Relaxed structures: MoCoAl10

The amount of Zn in MoCoAl10 was varied, by putting it in place of one Al atom (next to 9 Al and 3 Co) in cells of 48 and 12 atoms. In each cell the atoms and the lattice relaxed.

MoCoAl10 (R-3), relaxed in r2SCAN (VASP):
{"group": "R-3", "cell": {"a": 4.856, "c": 25.907}, "sites": [["Al", "6c", 0, 0, 0.1672], ["Al", "6c", 0, 0, 0.3308], ["Al", "18f", 0.005, 0.3522, 0.7486], ["Co", "3a", 0, 0, 0], ["Mo", "3b", 0, 0, 0.5]]}

MoCoAl10 (R-3), relaxed in LDA (CP2K):
{"group": "R-3", "cell": {"a": 4.826, "c": 25.515}, "sites": [["Al", "6c", 0, 0, 0.1673], ["Al", "6c", 0, 0, 0.3304], ["Al", "18f", 0.005, 0.3549, 0.7485], ["Co", "3a", 0, 0, 0], ["Mo", "3b", 0, 0, 0.5]]}

Zn substituting for Al (next to 9 Al and 3 Co) in MoCoAl10 (R-3), 2.5% Zn, relaxed in r2SCAN (VASP):
{"group": "R3", "cell": {"a": 9.715, "c": 25.847}, "sites": [["Al", "3a", 0, 0, 0.1688], ["Al", "3a", 0, 0, 0.3327], ["Al", "3a", 0, 0, 0.6677], ["Al", "9b", 0.0002, 0.4999, 0.6672], ["Al", "9b", 0.0003, 0.4998, 0.3326], ["Al", "9b", 0.002, 0.501, 0.8309], ["Al", "9b", 0.0024, 0.3271, 0.7514], ["Al", "9b", 0.0032, 0.8274, 0.7524], ["Al", "9b", 0.0068, 0.8421, 0.4183], ["Al", "9b", 0.01, 0.6687, 0.9154], ["Al", "9b", 0.0111, 0.1691, 0.9143], ["Al", "9b", 0.1605, 0.4913, 0.9156], ["Al", "9b", 0.1648, 0.0077, 0.5819], ["Al", "9b", 0.1667, 0.8331, 0.5027], ["Al", "9b", 0.1691, 0.1599, 0.0842], ["Co", "3a", 0, 0, 0.5003], ["Co", "9b", 0.175, 0.8248, 0.8331], ["Mo", "3a", 0, 0, 0.9994], ["Mo", "9b", 0.1664, 0.833, 0.3336], ["Zn", "3a", 0, 0, 0.8307]]}

Zn substituting for Al (next to 9 Al and 3 Co) in MoCoAl10 (R-3), 2.5% Zn, relaxed in PBEsol (VASP):
{"group": "R3", "cell": {"a": 9.759, "c": 25.797}, "sites": [["Al", "3a", 0, 0, 0.1679], ["Al", "3a", 0, 0, 0.6691], ["Al", "3a", 0, 0, 0.8326], ["Al", "9b", 0.0004, 0.5, 0.1674], ["Al", "9b", 0.0005, 0.4999, 0.8323], ["Al", "9b", 0.0022, 0.3258, 0.2514], ["Al", "9b", 0.0024, 0.5012, 0.3306], ["Al", "9b", 0.003, 0.8265, 0.2525], ["Al", "9b", 0.0079, 0.843, 0.9183], ["Al", "9b", 0.011, 0.6685, 0.4153], ["Al", "9b", 0.0124, 0.1688, 0.4141], ["Al", "9b", 0.1594, 0.4903, 0.4157], ["Al", "9b", 0.1651, 0.0091, 0.0819], ["Al", "9b", 0.1668, 0.833, 0.003], ["Al", "9b", 0.1689, 0.1586, 0.5841], ["Co", "3a", 0, 0, 0.0003], ["Co", "9b", 0.1759, 0.8239, 0.3331], ["Mo", "3a", 0, 0, 0.4995], ["Mo", "9b", 0.1664, 0.833, 0.8336], ["Zn", "3a", 0, 0, 0.3304]]}

Zn substituting for Al (next to 9 Al and 3 Co) in MoCoAl10 (R-3), 2.5% Zn, relaxed in LDA (CP2K):
{"group": "R3", "cell": {"a": 9.654, "c": 25.452}, "sites": [["Al", "3a", 0, 0, 0.1692], ["Al", "3a", 0, 0, 0.3327], ["Al", "3a", 0, 0, 0.6678], ["Al", "9b", 0.0002, 0.5005, 0.1698], ["Al", "9b", 0.0005, 0.4999, 0.6673], ["Al", "9b", 0.0006, 0.4999, 0.3324], ["Al", "9b", 0.0023, 0.3257, 0.7516], ["Al", "9b", 0.003, 0.5015, 0.8306], ["Al", "9b", 0.0033, 0.8262, 0.7528], ["Al", "9b", 0.0076, 0.8431, 0.4185], ["Al", "9b", 0.0115, 0.6687, 0.9152], ["Al", "9b", 0.0128, 0.169, 0.9138], ["Al", "9b", 0.1596, 0.4903, 0.9156], ["Al", "9b", 0.1651, 0.0096, 0.5817], ["Al", "9b", 0.169, 0.1584, 0.0841], ["Co", "3a", 0, 0, 0.5002], ["Co", "9b", 0.1757, 0.8235, 0.8331], ["Mo", "3a", 0, 0, 0.9993], ["Mo", "9b", 0.1664, 0.833, 0.3336], ["Zn", "3a", 0, 0, 0.8302]]}

Zn substituting for Al (next to 9 Al and 3 Co) in MoCoAl10 (R-3), 10% Zn, relaxed in r2SCAN (VASP):
12
Lattice="-4.8505 0 0 2.4253 -4.2007 0 2.4253 1.4002 8.5643" pbc="T T T"
Co 0 0 0.002
Zn 0 -2.8 0.06
Al 1.677 -2.822 2.081
Al -0.82 -1.337 2.081
Al -3.282 -0.042 2.081
Al 0 -2.8 4.258
Mo 2.425 -1.4 4.282
Al 0 0 4.314
Al 3.294 -2.723 6.482
Al 0.846 -1.491 6.482
Al -1.714 0.013 6.482
Al 0 0 8.499

Zn substituting for Al (next to 9 Al and 3 Co) in MoCoAl10 (R-3), 10% Zn, relaxed in PBEsol (VASP):
12
Lattice="-4.8696 0 0 2.4348 -4.2172 0 2.4348 1.4057 8.5457" pbc="T T T"
Co 0 0 0.003
Zn 0 -2.811 0.067
Al 1.692 -2.831 2.073
Al -0.829 -1.337 2.073
Al -3.297 -0.05 2.073
Al 0 -2.811 4.245
Mo 2.435 -1.406 4.272
Al 0 0 4.31
Al 3.311 -2.72 6.471
Al 0.858 -1.507 6.471
Al -1.735 0.01 6.471
Al 0 0 8.472

Zn substituting for Al (next to 9 Al and 3 Co) in MoCoAl10 (R-3), 10% Zn, relaxed in LDA (CP2K):
12
Lattice="-4.8157 0 0 2.4079 -4.1705 0 2.4079 1.3902 8.4349" pbc="T T T"
Co 0 0 0.003
Zn 0 -2.78 0.069
Al 1.675 -2.801 2.043
Al -0.819 -1.32 2.043
Al -3.263 -0.05 2.043
Al 0 -2.78 4.192
Mo 2.408 -1.39 4.216
Al 0 0 4.251
Al 3.276 -2.69 6.391
Al 0.848 -1.493 6.391
Al -1.717 0.012 6.391
Al 0 0 8.361
